Relaxed structures: BaNbO3

One point defect at a time was put into BaNbO3: Ba vacancy (site 1 of 2); H interstitial. The perfect cell has 30 atoms. Its lattice was held, and the atoms relaxed.

BaNbO3 (P63/mmc), relaxed in LDA (Quantum ESPRESSO):
{"group": "P6_3/mmc", "cell": {"a": 5.819, "c": 13.949}, "sites": [["Ba", "2b", 0, 0, 0.25], ["Ba", "4f", "1/3", "2/3", 0.098], ["Nb", "2a", 0, 0, 0], ["Nb", "4f", "1/3", "2/3", 0.6576], ["O", "6h", 0.0112, 0.5056, 0.75], ["O", "12k", 0.1653, 0.3305, 0.581]]}

A neutral Ba vacancy (site 1 of 2) in BaNbO3 (P63/mmc), 30-atom cell, relaxed in LDA (Quantum ESPRESSO):
29
Lattice="5.8192 0 0 -2.9096 5.0395 0 0 0 13.9486" pbc="T T T"
Nb 0 0 0.02
O 1.449 0.836 1.143
O 4.37 0.836 1.143
O 2.91 3.367 1.143
Ba 0 3.36 1.415
Nb 2.91 1.68 2.155
Ba 0 0 3.517
O 2.91 0.116 3.505
O 1.556 2.462 3.505
O 4.264 2.462 3.505
Nb 2.91 1.68 4.901
Ba 0 3.36 5.651
O 1.422 0.821 5.807
O 4.397 0.821 5.807
O 2.91 3.397 5.807
Nb 0 0 7.005
O 0 1.679 8.068
O -1.456 4.2 8.068
O 1.456 4.2 8.068
Nb 0 3.36 9.039
Ba 0 0 10.328
O -1.297 2.611 10.495
O 1.297 2.611 10.495
O 0 4.858 10.495
Nb 0 3.36 11.825
Ba 2.91 1.68 12.422
O 0 1.671 12.859
O -1.462 4.204 12.859
O 1.462 4.204 12.859

A neutral H interstitial in BaNbO3 (P63/mmc), 30-atom cell, relaxed in LDA (Quantum ESPRESSO):
31
Lattice="5.8192 0 0 -2.9096 5.0395 0 0 0 13.9486" pbc="T T T"
Nb 2.858 4.971 0.048
O 1.376 0.771 1.178
O 4.316 0.76 1.215
Ba -0.006 3.297 1.201
O 2.858 3.302 1.17
Nb 2.824 1.605 2.231
O 1.457 2.465 3.529
O 4.317 2.578 3.529
H -0.99 3.497 3.529
O -0.258 4.928 3.529
Ba 2.763 5.032 3.529
Nb 2.824 1.605 4.826
O 4.316 0.76 5.843
O 1.376 0.771 5.879
Ba -0.006 3.297 5.856
O 2.858 3.302 5.888
Nb 2.858 4.971 7.009
O -0.067 1.604 8.139
O 1.405 4.145 8.141
O -1.527 4.149 8.155
Ba 2.855 1.617 8.402
Nb -0.06 3.297 9.222
O 1.35 2.476 10.503
O 4.355 2.475 10.503
O -0.043 4.924 10.503
Ba 2.848 4.98 10.503
Nb -0.06 3.297 11.784
Ba 2.855 1.617 12.605
O -0.067 1.604 12.867
O -1.527 4.149 12.851
O 1.405 4.145 12.866
